Relaxed structures: Zn3SiGe2C3S3

The Si and Ge atoms of Zn3SiGe2C3S3 were arranged in different patterns on the sites that they share. All patterns used one cell of 24 atoms with 6 of these sites, and the atoms and the lattice relaxed.

Zn3SiGe2C3S3 (P31m), P31m order with 67% unlike pairs, relaxed in r2SCAN (VASP):
{"group": "P31m", "cell": {"a": 5.842, "c": 5.978}, "sites": [["C", "3c", 0, 0.3197, 0.3878], ["Ge", "2b", "1/3", "2/3", 0.4706], ["S", "1a", 0, 0, 0.8398], ["S", "2b", "1/3", "2/3", 0.8595], ["Si", "1a", 0, 0, 0.4702], ["Zn", "3c", 0, 0.3269, 0.0489]]}

Zn3SiGe2C3S3 (P31m), P31m order with 67% unlike pairs, relaxed in PBEsol (GPAW):
{"group": "P31m", "cell": {"a": 5.825, "c": 5.955}, "sites": [["C", "3c", 0, 0.3203, 0.3871], ["Ge", "2b", "1/3", "2/3", 0.4697], ["S", "1a", 0, 0, 0.841], ["S", "2b", "1/3", "2/3", 0.8603], ["Si", "1a", 0, 0, 0.469], ["Zn", "3c", 0, 0.327, 0.0496]]}

Zn3SiGe2C3S3 (P31c), relaxed in PBEsol (GPAW):
{"group": "P31c", "cell": {"a": 5.826, "c": 11.909}, "sites": [["C", "6c", 0.012, 0.666, 0.1936], ["Ge", "2a", 0, 0, 0.2349], ["Ge", "2b", "1/3", "2/3", 0.7349], ["S", "2a", 0, 0, 0.4302], ["S", "2b", "1/3", "2/3", 0.4224], ["S", "2b", "1/3", "2/3", 0.9281], ["Si", "2b", "1/3", "2/3", 0.2344], ["Zn", "6c", 0.0009, 0.664, 0.5248]]}

Zn3SiGe2C3S3 (P31m), P31m order with 33% unlike pairs, relaxed in r2SCAN (VASP):
{"group": "P31m", "cell": {"a": 5.842, "c": 11.96}, "sites": [["C", "3c", 0, 0.3339, 0.8088], ["C", "3c", 0, 0.3479, 0.3034], ["Ge", "1a", 0, 0, 0.2643], ["Ge", "1a", 0, 0, 0.7652], ["Ge", "2b", "1/3", "2/3", 0.7652], ["S", "1a", 0, 0, 0.071], ["S", "1a", 0, 0, 0.5696], ["S", "2b", "1/3", "2/3", 0.0784], ["S", "2b", "1/3", "2/3", 0.5722], ["Si", "2b", "1/3", "2/3", 0.2645], ["Zn", "3c", 0, 0.3364, 0.4731], ["Zn", "3c", 0, 0.3365, 0.9778]]}

Zn3SiGe2C3S3 (P31m), P31m order with 33% unlike pairs, relaxed in PBEsol (GPAW):
{"group": "P31m", "cell": {"a": 5.827, "c": 11.91}, "sites": [["C", "3c", 0, 0.6529, 0.6963], ["C", "3c", 0, 0.6661, 0.1907], ["Ge", "1a", 0, 0, 0.2344], ["Ge", "1a", 0, 0, 0.7353], ["Ge", "2b", "1/3", "2/3", 0.2345], ["S", "1a", 0, 0, 0.4309], ["S", "1a", 0, 0, 0.9295], ["S", "2b", "1/3", "2/3", 0.4285], ["S", "2b", "1/3", "2/3", 0.9221], ["Si", "2b", "1/3", "2/3", 0.7349], ["Zn", "3c", 0, 0.6632, 0.0224], ["Zn", "3c", 0, 0.6636, 0.5272]]}
